Relaxed structures: AgSnSe2

Films of AgSnSe2 with (11-20) faces were cut to different thicknesses. Each has the bulk's composition, and bare surfaces. Indices refer to the conventional cell of the ordered crystal (R-3m). On the cubic axes of the simpler crystal in which Ag and Sn aren't told apart, (11-20) is of the type {110}. The in-plane lattice was held at the bulk's, and all atoms relaxed.

The (11-20) surface of AgSnSe2 (R-3m), 4.1 Å film, relaxed in PBE (VASP):
8
Lattice="6.9988 0 0 -2.3609 6.633 0 0 0 15.0325" pbc="T T F"
Sn 3.499 0 6.484
Se 1.133 1.975 6.553
Se 3.505 4.658 6.553
Ag -1.18 3.316 7.19
Ag 0 0 7.843
Se 4.685 1.342 8.479
Sn 2.319 3.316 8.548
Se -0.047 5.291 8.479

The (11-20) surface of AgSnSe2 (R-3m), 6.1 Å film, relaxed in PBE (VASP):
12
Lattice="6.9988 0 0 -2.3609 6.633 0 0 0 17.0649" pbc="T T F"
Sn 3.499 0 6.446
Se 0.978 1.791 6.692
Ag -1.18 3.316 6.699
Se 3.66 4.842 6.692
Ag 0 0 8.532
Se 4.441 1.574 8.532
Sn 2.319 3.316 8.532
Se 0.197 5.059 8.532
Se 0.978 1.791 10.373
Ag -1.18 3.316 10.365
Se 3.66 4.842 10.373
Sn 3.499 0 10.619

The (11-20) surface of AgSnSe2 (R-3m), 8.1 Å film, relaxed in PBE (VASP):
16
Lattice="6.9988 0 0 -2.3609 6.633 0 0 0 19.0974" pbc="T T F"
Se 1.103 2.1 6.386
Se 3.535 4.533 6.386
Sn 3.499 0 6.592
Ag -1.18 3.316 6.776
Ag 0 0 7.161
Sn 2.319 3.316 8.454
Se 4.542 1.58 8.597
Se 0.096 5.053 8.597
Se 1.276 1.737 10.501
Se 3.361 4.896 10.501
Sn 3.499 0 10.643
Ag -1.18 3.316 11.937
Ag 0 0 12.322
Sn 2.319 3.316 12.506
Se 4.715 1.217 12.711
Se -0.077 5.416 12.711
